Relaxed structures from a DFT study of Ge (Fd-3m) with Te on 0.781% of the Ge sites (3.4×10²⁰ cm⁻³); periodic array of neutral dopants, at the undoped r2SCAN lattice

They can include metastable forms, forms that only their symmetry keeps from distorting, and reference structures, such as a clean host or a free molecule. Many lattices were held, and may come from another functional.

A doped cell (127 Ge and 1 Te atoms), relaxed in r2SCAN on the undoped crystal's lattice:
128
Lattice="0 11.353 11.353 11.353 0 11.353 11.353 11.353 0" pbc="T T T"
Ge 0.749 0.737 0.749
Ge 3.554 3.554 0.716
Ge 6.38 6.38 0.716
Ge 9.197 9.184 0.749
Ge 3.548 0.718 3.548
Ge 6.38 3.554 3.541
Ge 3.548 6.386 3.548
Ge 9.216 6.386 3.548
Ge 0.716 3.554 3.554
Ge 6.38 9.218 3.554
Ge 12.061 9.226 3.553
Ge 9.224 12.063 3.564
Ge 4.966 4.968 4.966
Ge 7.807 7.808 4.969
Ge 10.645 10.641 4.974
Ge 13.479 13.48 4.969
Ge 6.346 0.737 6.346
Ge 9.197 3.588 6.346
Ge 3.541 3.554 6.38
Ge 0.716 6.38 6.38
Ge 6.38 6.393 6.38
Ge 12.061 6.392 6.387
Ge 3.554 9.218 6.38
Ge 9.221 9.226 6.388
Ge 14.895 9.226 6.387
Ge 6.388 12.06 6.388
Ge 12.06 12.066 6.388
Ge 9.227 14.899 6.388
Ge 7.806 4.989 7.806
Ge 4.969 7.808 7.807
Ge 10.646 7.812 7.803
Ge 7.807 10.645 7.807
Ge 13.474 10.641 7.803
Ge 10.642 13.48 7.807
Ge 16.298 13.48 7.806
Ge 13.479 16.317 7.807
Te 9.224 0.71 9.224
Ge 6.346 3.588 9.197
Ge 3.548 6.386 9.216
Ge 9.224 6.402 9.224
Ge 14.901 6.386 9.233
Ge 0.749 9.184 9.197
Ge 6.388 9.226 9.221
Ge 12.06 9.226 9.227
Ge 3.564 12.063 9.224
Ge 9.224 12.063 9.224
Ge 14.885 12.063 9.224
Ge 6.388 14.899 9.227
Ge 12.06 14.899 9.221
Ge 9.224 17.723 9.224
Ge 12.102 3.588 9.251
Ge 17.699 9.184 9.251
Ge 10.642 4.989 10.642
Ge 7.803 7.812 10.646
Ge 13.479 7.808 10.641
Ge 4.974 10.641 10.645
Ge 10.642 10.645 10.642
Ge 16.298 10.645 10.642
Ge 7.807 13.48 10.642
Ge 13.474 13.484 10.646
Ge 10.645 16.313 10.645
Ge 16.305 16.335 10.653
Ge 13.497 19.143 10.653
Ge 19.004 13.636 10.798
Ge 9.251 3.588 12.102
Ge 6.387 6.392 12.061
Ge 12.069 6.393 12.069
Ge 3.553 9.226 12.061
Ge 9.227 9.226 12.06
Ge 14.894 9.218 12.069
Ge 17.699 12.036 12.102
Ge 6.388 12.066 12.06
Ge 12.06 12.06 12.06
Ge 9.221 14.899 12.06
Ge 14.895 14.899 12.061
Ge 12.061 17.733 12.061
Ge 13.482 4.968 13.482
Ge 10.641 7.808 13.479
Ge 16.319 7.804 13.482
Ge 7.803 10.641 13.474
Ge 13.479 10.646 13.479
Ge 19.159 10.645 13.504
Ge 4.969 13.48 13.479
Ge 10.646 13.484 13.474
Ge 16.305 13.491 13.497
Ge 21.995 13.48 13.504
Ge 7.807 16.317 13.479
Ge 13.483 16.321 13.483
Ge 19.148 16.335 13.497
Ge 10.653 19.143 13.497
Ge 16.319 19.157 13.483
Ge 13.497 21.987 13.497
Ge 9.233 6.386 14.901
Ge 6.387 9.226 14.895
Ge 12.069 9.218 14.894
Ge 9.224 12.063 14.885
Ge 14.901 12.054 14.901
Ge 12.061 14.899 14.895
Ge 17.74 14.899 14.906
Ge 14.901 17.739 14.901
Ge 13.482 7.804 16.319
Ge 10.642 10.645 16.298
Ge 16.322 10.646 16.322
Ge 7.806 13.48 16.298
Ge 13.497 13.491 16.305
Ge 19.156 13.484 16.327
Ge 10.653 16.335 16.305
Ge 16.319 16.321 16.319
Ge 21.994 16.317 16.322
Ge 19.148 19.143 16.305
Ge 13.483 19.157 16.319
Ge 16.305 21.987 16.305
Ge 9.251 9.184 17.699
Ge 12.102 12.036 17.699
Ge 14.906 14.899 17.74
Ge 17.74 17.733 17.74
Ge 10.798 13.636 19.004
Ge 19.004 21.842 19.004
Ge 13.497 16.335 19.148
Ge 16.305 19.143 19.148
Ge 13.504 10.645 19.159
Ge 16.327 13.484 19.156
Ge 19.156 16.313 19.156
Ge 21.995 19.136 19.159
Ge 13.504 13.48 21.995
Ge 16.322 16.317 21.994
Ge 19.159 19.136 21.995
Ge 22.151 21.842 22.151
